Relaxed structures: TiSn2S2Te2Se2

In TiSn2S2Te2Se2, every Ti atom was replaced by V, Zr or Hf. Each began in the structure of TiSn2S2Te2Se2, and the atoms and the lattice relaxed within its symmetry.

TiSn2S2Te2Se2 (C2/m), relaxed in rev-vdW-DF2 (VASP):
{"group": "C2/m", "cell": {"a": 14.154, "b": 3.706, "c": 9.157, "beta": 102.6}, "sites": [["S", "4i", 0.2004, 0, 0.6383], ["Se", "4i", 0.1304, 0, 0.0278], ["Sn", "4i", 0.17, 0, 0.3374], ["Te", "4i", 0.0023, 0.5, 0.3034], ["Ti", "2b", 0, 0.5, 0]]}

HfSn2S2Te2Se2 (C2/m), held on the lattice of TiSn2S2Te2Se2, relaxed in rev-vdW-DF2 (VASP):
{"group": "C2/m", "cell": {"a": 14.155, "b": 3.706, "c": 9.157, "beta": 102.6}, "sites": [["Hf", "2b", 0, 0.5, 0], ["S", "4i", 0.2017, 0, 0.6401], ["Se", "4i", 0.1381, 0, 0.0297], ["Sn", "4i", 0.169, 0, 0.3408], ["Te", "4i", 0.0023, 0.5, 0.3129]]}
